Au4AgIn2Sn (Pmm2)

This crystal was derived from Au4CuIn2Sn (Pmm2; itself made from Au4In3Sn by substitution) by replacing Cu by Ag.

Structure relaxed by PBEsol in the program GPAW. Relaxed separately: the machine-learned potential PET-OMat-S and r2SCAN (VASP).

Computing times, on virtual CPUs of a shared server
Method | k-points | One run
PBEsol (GPAW) | 10×8×3 | 76 s on 8 CPUs
r2SCAN (VASP) | 10×8×3 | not given
PET-OMat-S | n/a | under 1 s on 1 CPU
One run is the wall time to compute the 8-atom cell from scratch, at fixed geometry with those k-points, plus any analysis of its bands, orbitals and charges, which differs between methods.

A machine-learned potential finds that this structure, once disturbed, distorts and gains at least 6 meV per atom. The density of states is a broadened average over interpolated bands, and can be 20% or more from the value at the Fermi level itself. A review of the runs doubts the density of states, as the k-mesh, or the interpolation on it, may be too coarse.

Property | PBEsol | PET-OMat-S | r2SCAN
Formation energy (eV/atom) | −0.153 | −0.152 | n/a
Volume per atom (Å³) | 19.98 | 21.36 | 20.69
Density of states at E_F (states/eV per atom) | 0.32 | n/a | 0.32

It has no band gap in PBEsol.

At 0 K, PET-OMat-S finds almost no stiffness against one strain.

The crystal is orthorhombic (Pmm2). Its primitive cell in POSCAR format:
Au4AgIn2Sn
1.0
3.4462 0 0
0 4.3864 0
0 0 10.5724
Ag In Sn Au
1 2 1 4
Direct
0 0.5 0.8553
0 0 0.1406
0.5 0 0.6583
0.5 0.5 0.3489
0.5 0.5 0.0836
0 0.5 0.5895
0 0 0.4109
0.5 0 0.9129